Relaxed structures: Ge5Si

In Ge5Si, one Si atom in 8 was replaced by C, P or Sn. All runs used one cell of 48 atoms, in which the atoms and the lattice relaxed.

C substituting for Si in Ge5Si (R32), 1 in 8, relaxed in r2SCAN:
{"group": "R3", "cell": {"a": 13.624, "c": 19.489}, "sites": [["C", "3a", 0, 0, 0.9407], ["Ge", "3a", 0, 0, 0.2721], ["Ge", "3a", 0, 0, 0.3975], ["Ge", "3a", 0, 0, 0.601], ["Ge", "3a", 0, 0, 0.7255], ["Ge", "9b", 0.0009, 0.1684, 0.2266], ["Ge", "9b", 0.0009, 0.1611, 0.0991], ["Ge", "9b", 0.001, 0.1728, 0.5625], ["Ge", "9b", 0.0017, 0.6708, 0.4377], ["Ge", "9b", 0.0024, 0.5012, 0.3997], ["Ge", "9b", 0.0029, 0.1711, 0.437], ["Ge", "9b", 0.0055, 0.6697, 0.23], ["Ge", "9b", 0.0058, 0.5041, 0.6016], ["Ge", "9b", 0.1444, 0.0015, 0.9024], ["Ge", "9b", 0.1651, 0.0042, 0.7745], ["Ge", "9b", 0.1667, 0.3339, 0.0601], ["Ge", "9b", 0.169, 0.8294, 0.6076], ["Si", "3a", 0, 0, 0.0434], ["Si", "9b", 0.0002, 0.4983, 0.9393], ["Si", "9b", 0.1671, 0.3351, 0.3952]]}

C substituting for Si in Ge5Si (R32), 1 in 8, relaxed in PBEsol:
{"group": "R3", "cell": {"a": 13.631, "c": 19.442}, "sites": [["C", "3a", 0, 0, 0.9408], ["Ge", "3a", 0, 0, 0.2723], ["Ge", "3a", 0, 0, 0.398], ["Ge", "3a", 0, 0, 0.5999], ["Ge", "3a", 0, 0, 0.7248], ["Ge", "9b", 0.001, 0.1683, 0.2264], ["Ge", "9b", 0.0011, 0.1606, 0.0988], ["Ge", "9b", 0.0012, 0.1734, 0.5627], ["Ge", "9b", 0.0017, 0.671, 0.4376], ["Ge", "9b", 0.0028, 0.5011, 0.4003], ["Ge", "9b", 0.0029, 0.1714, 0.437], ["Ge", "9b", 0.0059, 0.6697, 0.2301], ["Ge", "9b", 0.0061, 0.504, 0.6007], ["Ge", "9b", 0.1435, 0.0018, 0.903], ["Ge", "9b", 0.1649, 0.0047, 0.775], ["Ge", "9b", 0.1666, 0.3339, 0.0596], ["Ge", "9b", 0.1694, 0.8295, 0.6079], ["Si", "3a", 0, 0, 0.0428], ["Si", "9b", 0.0003, 0.4981, 0.9394], ["Si", "9b", 0.1671, 0.3354, 0.3952]]}

P substituting for Si in Ge5Si (R32), 1 in 8, relaxed in r2SCAN:
{"group": "R3", "cell": {"a": 13.753, "c": 19.611}, "sites": [["Ge", "3a", 0, 0, 0.2719], ["Ge", "3a", 0, 0, 0.3973], ["Ge", "3a", 0, 0, 0.6021], ["Ge", "3a", 0, 0, 0.7273], ["Ge", "9b", 0.0005, 0.5016, 0.2732], ["Ge", "9b", 0.0007, 0.501, 0.398], ["Ge", "9b", 0.0013, 0.1653, 0.1025], ["Ge", "9b", 0.0017, 0.6643, 0.1036], ["Ge", "9b", 0.0027, 0.1703, 0.4372], ["Ge", "9b", 0.0032, 0.1688, 0.2289], ["Ge", "9b", 0.0047, 0.6697, 0.2294], ["Ge", "9b", 0.1644, 0.4959, 0.2296], ["Ge", "9b", 0.1655, 0.8316, 0.9363], ["Ge", "9b", 0.1659, 0.0014, 0.8969], ["Ge", "9b", 0.1671, 0.8327, 0.0611], ["Ge", "9b", 0.1684, 0.0039, 0.7705], ["P", "3a", 0, 0, 0.9398], ["Si", "3a", 0, 0, 0.0599], ["Si", "9b", 0.0001, 0.4993, 0.9392], ["Si", "9b", 0.0001, 0.5, 0.0608]]}

P substituting for Si in Ge5Si (R32), 1 in 8, relaxed in PBEsol:
{"group": "R3", "cell": {"a": 13.754, "c": 19.577}, "sites": [["Ge", "3a", 0, 0, 0.272], ["Ge", "3a", 0, 0, 0.3976], ["Ge", "3a", 0, 0, 0.6015], ["Ge", "3a", 0, 0, 0.727], ["Ge", "9b", 0.0005, 0.5017, 0.2736], ["Ge", "9b", 0.0009, 0.501, 0.3987], ["Ge", "9b", 0.0016, 0.1653, 0.1023], ["Ge", "9b", 0.002, 0.6642, 0.1036], ["Ge", "9b", 0.0029, 0.1706, 0.4371], ["Ge", "9b", 0.0033, 0.1689, 0.2288], ["Ge", "9b", 0.0051, 0.6699, 0.2295], ["Ge", "9b", 0.164, 0.4957, 0.2296], ["Ge", "9b", 0.1655, 0.8316, 0.9359], ["Ge", "9b", 0.1659, 0.0017, 0.8971], ["Ge", "9b", 0.1672, 0.8327, 0.0609], ["Ge", "9b", 0.1684, 0.0042, 0.7705], ["P", "3a", 0, 0, 0.9395], ["Si", "3a", 0, 0, 0.0596], ["Si", "9b", 0.0001, 0.4999, 0.0608], ["Si", "9b", 0.0001, 0.4991, 0.9393]]}

Sn substituting for Si in Ge5Si (R32), 1 in 8, relaxed in r2SCAN:
{"group": "R3", "cell": {"a": 13.785, "c": 19.737}, "sites": [["Ge", "3a", 0, 0, 0.2723], ["Ge", "3a", 0, 0, 0.397], ["Ge", "3a", 0, 0, 0.6036], ["Ge", "3a", 0, 0, 0.7288], ["Ge", "9b", 0.0004, 0.5003, 0.7283], ["Ge", "9b", 0.0006, 0.6642, 0.1036], ["Ge", "9b", 0.0011, 0.1658, 0.1061], ["Ge", "9b", 0.0019, 0.1696, 0.4373], ["Ge", "9b", 0.0024, 0.6686, 0.2291], ["Ge", "9b", 0.0032, 0.5014, 0.2712], ["Ge", "9b", 0.0048, 0.1691, 0.2309], ["Ge", "9b", 0.1585, 0.4909, 0.5595], ["Ge", "9b", 0.1656, 0.496, 0.4352], ["Ge", "9b", 0.1673, 0.3345, 0.7293], ["Ge", "9b", 0.1677, 0.3364, 0.9368], ["Ge", "9b", 0.1681, 0.4974, 0.2296], ["Si", "3a", 0, 0, 0.0695], ["Si", "9b", 0.0008, 0.5007, 0.0603], ["Si", "9b", 0.1658, 0.8324, 0.2725], ["Sn", "3a", 0, 0, 0.9395]]}

Sn substituting for Si in Ge5Si (R32), 1 in 8, relaxed in PBEsol:
{"group": "R3", "cell": {"a": 13.799, "c": 19.668}, "sites": [["Ge", "3a", 0, 0, 0.2722], ["Ge", "3a", 0, 0, 0.3973], ["Ge", "3a", 0, 0, 0.6034], ["Ge", "3a", 0, 0, 0.7288], ["Ge", "9b", 0.0004, 0.5004, 0.7284], ["Ge", "9b", 0.0007, 0.6641, 0.1035], ["Ge", "9b", 0.0012, 0.1659, 0.106], ["Ge", "9b", 0.002, 0.1698, 0.4372], ["Ge", "9b", 0.0027, 0.6687, 0.2292], ["Ge", "9b", 0.0033, 0.5015, 0.2713], ["Ge", "9b", 0.005, 0.1693, 0.231], ["Ge", "9b", 0.1585, 0.4908, 0.5594], ["Ge", "9b", 0.1657, 0.4959, 0.4349], ["Ge", "9b", 0.1672, 0.8326, 0.7296], ["Ge", "9b", 0.1678, 0.3363, 0.9366], ["Ge", "9b", 0.1679, 0.4972, 0.2297], ["Si", "3a", 0, 0, 0.0698], ["Si", "9b", 0.0009, 0.5008, 0.0603], ["Si", "9b", 0.1658, 0.8323, 0.2725], ["Sn", "3a", 0, 0, 0.9395]]}
